Relaxed structures: BaNi2Sn2O7

In BaNi2Sn2O7, one O atom in 14 (6-fold site) was replaced by N or F. All runs used one cell of 24 atoms, in which the atoms and the lattice relaxed.

BaNi2Sn2O7 (I4/mmm), spin-polarized, not the ground state, relaxed in r2SCAN:
{"group": "I4/mmm", "cell": {"a": 4.15, "c": 16.987}, "sites": [["Ba", "2a", 0, 0, 0], ["Ni", "4d", 0, 0.5, 0.25], ["O", "2b", 0, 0, 0.5], ["O", "4e", 0, 0, 0.2613], ["O", "8g", 0, 0.5, 0.1235], ["Sn", "4e", 0, 0, 0.3809]]}

N substituting for O (6-fold site) in BaNi2Sn2O7 (I4/mmm), 1 in 14, spin-polarized, not the ground state, relaxed in r2SCAN:
{"group": "Cmmm", "cell": {"a": 5.878, "b": 16.988, "c": 5.876}, "sites": [["Ba", "2a", 0, 0, 0], ["Ba", "2c", 0, 0.5, 0.5], ["N", "2b", 0, 0.5, 0], ["Ni", "8m", 0.25, 0.25, 0.2499], ["O", "2d", 0, 0, 0.5], ["O", "4i", 0, 0.2622, 0], ["O", "4j", 0, 0.241, 0.5], ["O", "16r", 0.2475, 0.1285, 0.2515], ["Sn", "4i", 0, 0.3828, 0], ["Sn", "4j", 0, 0.1202, 0.5]]}

N substituting for O (6-fold site) in BaNi2Sn2O7 (I4/mmm), 1 in 14, spin-polarized, not the ground state, relaxed in PBEsol:
{"group": "Cmmm", "cell": {"a": 5.865, "b": 16.856, "c": 5.863}, "sites": [["Ba", "2a", 0, 0, 0], ["Ba", "2c", 0, 0.5, 0.5], ["N", "2b", 0, 0.5, 0], ["Ni", "8m", 0.25, 0.25, 0.2494], ["O", "2d", 0, 0, 0.5], ["O", "4i", 0, 0.2607, 0], ["O", "4j", 0, 0.2435, 0.5], ["O", "16r", 0.2472, 0.1305, 0.2513], ["Sn", "4i", 0, 0.383, 0], ["Sn", "4j", 0, 0.1213, 0.5]]}

F substituting for O (6-fold site) in BaNi2Sn2O7 (I4/mmm), 1 in 14, spin-polarized, not the ground state, relaxed in r2SCAN:
{"group": "Cmmm", "cell": {"a": 5.891, "b": 17.212, "c": 5.891}, "sites": [["Ba", "2a", 0, 0, 0], ["Ba", "2c", 0, 0.5, 0.5], ["F", "2b", 0, 0.5, 0], ["Ni", "8m", 0.25, 0.25, 0.2534], ["O", "2d", 0, 0, 0.5], ["O", "4i", 0, 0.2557, 0], ["O", "4j", 0, 0.2374, 0.5], ["O", "16r", 0.247, 0.3796, 0.2485], ["Sn", "4i", 0, 0.3727, 0], ["Sn", "4j", 0, 0.1186, 0.5]]}

F substituting for O (6-fold site) in BaNi2Sn2O7 (I4/mmm), 1 in 14, spin-polarized, not the ground state, relaxed in PBEsol:
{"group": "Cmmm", "cell": {"a": 5.872, "b": 17.098, "c": 5.872}, "sites": [["Ba", "2a", 0, 0, 0], ["Ba", "2c", 0, 0.5, 0.5], ["F", "2b", 0, 0.5, 0], ["Ni", "8m", 0.25, 0.25, 0.2541], ["O", "2d", 0, 0, 0.5], ["O", "4i", 0, 0.2541, 0], ["O", "4j", 0, 0.2379, 0.5], ["O", "16r", 0.2467, 0.3805, 0.2485], ["Sn", "4i", 0, 0.3717, 0], ["Sn", "4j", 0, 0.1188, 0.5]]}
